Ca2TaNbO7 (Cm)

This crystal was modelled from Ca2Nb2O7 (C2/m) by replacing 50% of the Nb by Ta in an ordered pattern.

Our DFT code relaxed the cell in r2SCAN, with our DFT code's soft PAW datasets, plane waves to 500 eV, Gaussian smearing of 0.02 eV. That geometry also served for G0W0@HSE06 (VASP). A copy was also relaxed with PBEsol (our DFT code).

Computing times, on virtual CPUs of a shared AMD EPYC server
Method | k-points | One run
r2SCAN (our DFT code) | 5×5×5 | 91 s on 1 CPU
PBEsol (our DFT code) | 5×5×5 | 80 s on 1 CPU
r2SCAN+D3(BJ) (our DFT code) | 5×5×5 | 43 s on 1 CPU
HSE06 (our DFT code) | 3×3×3 | 59 s on 1 CPU
DD-r2SCANH (our DFT code) | 3×3×3 | 1.7 min on 1 CPU
G0W0@HSE06 (VASP) | 2×2×2 | not given
evGW0@PBEsol (VASP) | 2×2×2 | not given
G0W0+BSE (VASP) | 4×4×4 | not given
One run is the wall time to compute the 11-atom cell from scratch, at fixed geometry with those k-points, plus any analysis of its bands, orbitals and charges, which differs between methods. One run of DD-r2SCANH (our DFT code) leaves out the run for its permittivity. The time of a method with +BSE in its name includes its semilocal bands and screening, but not the run whose gap it borrows.

The G0W0@HSE06 gap is rough, as its basis and k-mesh aren't fully converged.

The crystal is monoclinic (Cm). Its primitive cell in POSCAR format:
Ca2TaNbO7
1.0
3.3752 -4.8356 0.005
3.3752 4.8356 0.005
-1.043 0 5.392
O Ca Ta Nb
7 2 1 1
Direct
0.0009 0.0009 0.4973
0.4309 0.4309 0.7101
0.5642 0.5642 0.2937
0.0682 0.3881 0.2064
0.9301 0.6139 0.7932
0.6139 0.9301 0.7932
0.3881 0.0682 0.2064
0.6873 0.3117 0.0003
0.3117 0.6873 0.0003
0.2565 0.2565 0.3917
0.7483 0.7483 0.6075

Property | Method and value
Band gap (eV) | r2SCAN gives 4.77, G0W0@HSE06 gives 7.08, PBEsol gives 4.24
Formation energy (eV/atom) | r2SCAN gives −3.220, PBEsol gives −3.025
Volume per atom (Å³) | r2SCAN gives 16.01, PBEsol gives 15.85
Mean static permittivity | r2SCAN gives 10.1, PBEsol gives 10.4
Bulk modulus (GPa) | PBEsol gives 93
Harmonic-mean hole mass (m_e) | r2SCAN gives 1.84, PBEsol gives 1.72

In r2SCAN the gap is indirect; the valence edge is mainly O p; the conduction edge is mainly Nb d and Ta d. The self-consistent evGW0@PBEsol in the program VASP gives a band gap of 6.78 eV. Excitons were added by the Bethe-Salpeter equation (G0W0+BSE, in VASP), on PBEsol bands moved rigidly to the gap of G0W0@HSE06. In tests, such excitons' binding energies lay up to 35% above those of published calculations. The ions are held still. In a polar crystal their screening weakens the real binding, at times severalfold if it is well under 1 eV. The equation's k-mesh and limited bands can put its refractive index 5% off, or 10% near the absorption edge. Too narrow a borrowed gap puts the excitons too low by as much, and an index too high. In G0W0+BSE, the lowest direct exciton's binding energy is 1.76 eV, the lowest bright exciton's energy is 5.60 eV and the mean refractive index at 589 nm is 1.85. The binding energy counts from the smallest direct gap, and that exciton is dark or weak.

At 0 K, r2SCAN finds no imaginary vibration at the zone centre.